Relaxed structures: TlBiS2

In TlBiS2, every Bi atom was replaced by Y or Lu. Each began in the structure of TlBiS2, and the atoms and the lattice relaxed within its symmetry.

TlYS2 (R-3m), relaxed in rev-vdW-DF2 (CP2K):
{"group": "R-3m", "cell": {"a": 3.997, "c": 22.487}, "sites": [["S", "6c", 0, 0, 0.2673], ["Tl", "3b", 0, 0, 0.5], ["Y", "3a", 0, 0, 0]]}

TlLuS2 (R-3m), relaxed in PBE (ABINIT):
{"group": "R-3m", "cell": {"a": 3.951, "c": 22.61}, "sites": [["Lu", "3a", 0, 0, 0], ["S", "6c", 0, 0, 0.2687], ["Tl", "3b", 0, 0, 0.5]]}

TlLuS2 (R-3m), relaxed in rev-vdW-DF2 (CP2K):
{"group": "R-3m", "cell": {"a": 3.904, "c": 22.598}, "sites": [["Lu", "3a", 0, 0, 0], ["S", "6c", 0, 0, 0.2687], ["Tl", "3b", 0, 0, 0.5]]}

TlYS2 (R-3m), held on the lattice of TlBiS2, relaxed in PBEsol (VASP):
{"group": "R-3m", "cell": {"a": 4.084, "c": 21.698}, "sites": [["S", "6c", 0, 0, 0.2672], ["Tl", "3b", 0, 0, 0.5], ["Y", "3a", 0, 0, 0]]}

TlYS2 (R-3m), held on the lattice of TlBiS2, relaxed in PBE (ABINIT):
{"group": "R-3m", "cell": {"a": 4.159, "c": 22.329}, "sites": [["S", "6c", 0, 0, 0.2688], ["Tl", "3b", 0, 0, 0.5], ["Y", "3a", 0, 0, 0]]}

TlYS2 (R-3m), held on the lattice of TlBiS2, relaxed in rev-vdW-DF2 (CP2K):
{"group": "R-3m", "cell": {"a": 4.167, "c": 22.092}, "sites": [["S", "6c", 0, 0, 0.269], ["Tl", "3b", 0, 0, 0.5], ["Y", "3a", 0, 0, 0]]}
